Relaxed structures: Sc3Pd2Zn3

Films of Sc3Pd2Zn3 with (10-10) faces were cut to different thicknesses. Each has the bulk's composition, and bare surfaces. Indices refer to the conventional cell of the ordered crystal (P-62m). The in-plane lattice was held at the bulk's, and all atoms relaxed.

Sc3Pd2Zn3 (P-62m), relaxed in PBEsol:
{"group": "P-62m", "cell": {"a": 6.892, "c": 3.415}, "sites": [["Pd", "2d", "1/3", "2/3", 0.5], ["Sc", "3f", 0, 0.4059, 0], ["Zn", "3g", 0, 0.7728, 0.5]]}

Sc3Pd2Zn3 (P-62m), relaxed in r2SCAN+D3(BJ):
{"group": "P-62m", "cell": {"a": 6.902, "c": 3.414}, "sites": [["Pd", "2d", "1/3", "2/3", 0.5], ["Sc", "3f", 0, 0.4052, 0], ["Zn", "3g", 0, 0.7745, 0.5]]}

The (10-10) surface of Sc3Pd2Zn3 (P-62m), 6.0 Å film, relaxed in r2SCAN:
8
Lattice="6.9475 0 0 0 3.4416 0 0 0 17.8443" pbc="T T F"
Sc 4.919 0 6.776
Pd 0.063 1.721 6.877
Zn 2.655 1.721 7.59
Sc 0.496 0 8.922
Zn 5.072 1.721 8.922
Zn 2.655 1.721 10.254
Pd 0.063 1.721 10.967
Sc 4.919 0 11.068

The (10-10) surface of Sc3Pd2Zn3 (P-62m), 6.0 Å film, relaxed in PBEsol:
8
Lattice="6.8915 0 0 0 3.4147 0 0 0 17.8443" pbc="T T F"
Sc 4.882 0 6.778
Pd 0.056 1.707 6.899
Zn 2.634 1.707 7.598
Sc 0.497 0 8.922
Zn 5.034 1.707 8.922
Zn 2.634 1.707 10.247
Pd 0.056 1.707 10.945
Sc 4.882 0 11.067

The (10-10) surface of Sc3Pd2Zn3 (P-62m), 6.0 Å film, relaxed in r2SCAN+D3(BJ):
8
Lattice="6.9019 0 0 0 3.414 0 0 0 17.8443" pbc="T T F"
Sc 4.882 0 6.765
Pd 0.073 1.707 6.868
Zn 2.639 1.707 7.593
Sc 0.494 0 8.922
Zn 5.023 1.707 8.922
Zn 2.639 1.707 10.252
Pd 0.073 1.707 10.976
Sc 4.882 0 11.079

The (10-10) surface of Sc3Pd2Zn3 (P-62m), 11.9 Å film, relaxed in r2SCAN:
16
Lattice="6.9475 0 0 0 3.4416 0 0 0 23.8124" pbc="T T F"
Sc 4.89 0 6.737
Pd 0.056 1.721 6.826
Zn 2.683 1.721 7.613
Sc 0.55 0 8.839
Zn 5.08 1.721 8.95
Zn 2.639 1.721 10.272
Pd 0.036 1.721 10.938
Sc 4.907 0 11.282
Sc 1.434 0 12.53
Pd 3.51 1.721 12.875
Zn 6.113 1.721 13.541
Zn 1.607 1.721 14.862
Sc 4.024 0 14.974
Zn 6.156 1.721 16.199
Pd 3.53 1.721 16.987
Sc 1.417 0 17.075

The (10-10) surface of Sc3Pd2Zn3 (P-62m), 11.9 Å film, relaxed in PBEsol:
16
Lattice="6.8915 0 0 0 3.4147 0 0 0 23.8124" pbc="T T F"
Sc 4.859 0 6.763
Pd 0.05 1.707 6.873
Zn 2.656 1.707 7.644
Sc 0.551 0 8.867
Zn 5.038 1.707 8.963
Zn 2.623 1.707 10.294
Pd 0.032 1.707 10.935
Sc 4.866 0 11.292
Sc 1.42 0 12.521
Pd 3.478 1.707 12.878
Zn 6.069 1.707 13.518
Zn 1.592 1.707 14.849
Sc 3.996 0 14.945
Zn 6.102 1.707 16.169
Pd 3.496 1.707 16.94
Sc 1.413 0 17.05

The (10-10) surface of Sc3Pd2Zn3 (P-62m), 11.9 Å film, relaxed in r2SCAN+D3(BJ):
16
Lattice="6.9019 0 0 0 3.414 0 0 0 23.8124" pbc="T T F"
Sc 4.859 0 6.736
Pd 0.073 1.707 6.824
Zn 2.671 1.707 7.631
Sc 0.55 0 8.844
Zn 5.036 1.707 8.957
Zn 2.621 1.707 10.276
Pd 0.03 1.707 10.935
Sc 4.866 0 11.284
Sc 1.415 0 12.528
Pd 3.481 1.707 12.877
Zn 6.072 1.707 13.536
Zn 1.585 1.707 14.855
Sc 4.001 0 14.968
Zn 6.122 1.707 16.182
Pd 3.524 1.707 16.988
Sc 1.408 0 17.076

The (10-10) surface of Sc3Pd2Zn3 (P-62m), 17.9 Å film, relaxed in r2SCAN:
24
Lattice="6.9475 0 0 0 3.4416 0 0 0 29.7805" pbc="T T F"
Sc 4.896 0 6.731
Pd 0.061 1.721 6.816
Zn 2.701 1.721 7.609
Sc 0.57 0 8.817
Zn 5.072 1.721 8.934
Zn 2.643 1.721 10.264
Pd 0.028 1.721 10.877
Sc 4.913 0 11.301
Sc 1.404 0 12.484
Pd 3.475 1.721 12.849
Zn 6.142 1.721 13.525
Sc 4.09 0 14.89
Zn 1.573 1.721 14.89
Zn 6.142 1.721 16.256
Pd 3.475 1.721 16.931
Sc 1.404 0 17.297
Sc 4.913 0 18.48
Pd 0.028 1.721 18.904
Zn 2.643 1.721 19.516
Zn 5.072 1.721 20.846
Sc 0.57 0 20.963
Zn 2.701 1.721 22.171
Sc 4.896 0 23.05
Pd 0.061 1.721 22.965

The (10-10) surface of Sc3Pd2Zn3 (P-62m), 17.9 Å film, relaxed in PBEsol:
24
Lattice="6.8915 0 0 0 3.4147 0 0 0 29.7805" pbc="T T F"
Sc 4.871 0 6.776
Pd 0.062 1.707 6.887
Zn 2.675 1.707 7.658
Sc 0.568 0 8.872
Zn 5.031 1.707 8.967
Zn 2.622 1.707 10.304
Pd 0.02 1.707 10.906
Sc 4.865 0 11.324
Sc 1.393 0 12.497
Pd 3.446 1.707 12.872
Zn 6.092 1.707 13.53
Sc 4.064 0 14.89
Zn 1.565 1.707 14.89
Zn 6.092 1.707 16.251
Pd 3.446 1.707 16.908
Sc 1.393 0 17.283
Sc 4.865 0 18.457
Pd 0.02 1.707 18.875
Zn 2.622 1.707 19.477
Zn 5.031 1.707 20.814
Sc 0.568 0 20.909
Zn 2.675 1.707 22.122
Pd 0.062 1.707 22.894
Sc 4.871 0 23.004

The (10-10) surface of Sc3Pd2Zn3 (P-62m), 17.9 Å film, relaxed in r2SCAN+D3(BJ):
24
Lattice="6.9019 0 0 0 3.414 0 0 0 29.7805" pbc="T T F"
Sc 4.867 0 6.748
Pd 0.08 1.707 6.833
Zn 2.692 1.707 7.643
Sc 0.573 0 8.84
Zn 5.03 1.707 8.96
Zn 2.626 1.707 10.286
Pd 0.025 1.707 10.894
Sc 4.875 0 11.318
Sc 1.384 0 12.504
Pd 3.446 1.707 12.863
Zn 6.1 1.707 13.537
Sc 4.066 0 14.89
Zn 1.553 1.707 14.89
Zn 6.1 1.707 16.243
Pd 3.446 1.707 16.918
Sc 1.384 0 17.276
Sc 4.875 0 18.462
Pd 0.025 1.707 18.886
Zn 2.626 1.707 19.495
Zn 5.03 1.707 20.82
Sc 0.573 0 20.94
Zn 2.692 1.707 22.137
Pd 0.08 1.707 22.948
Sc 4.867 0 23.032
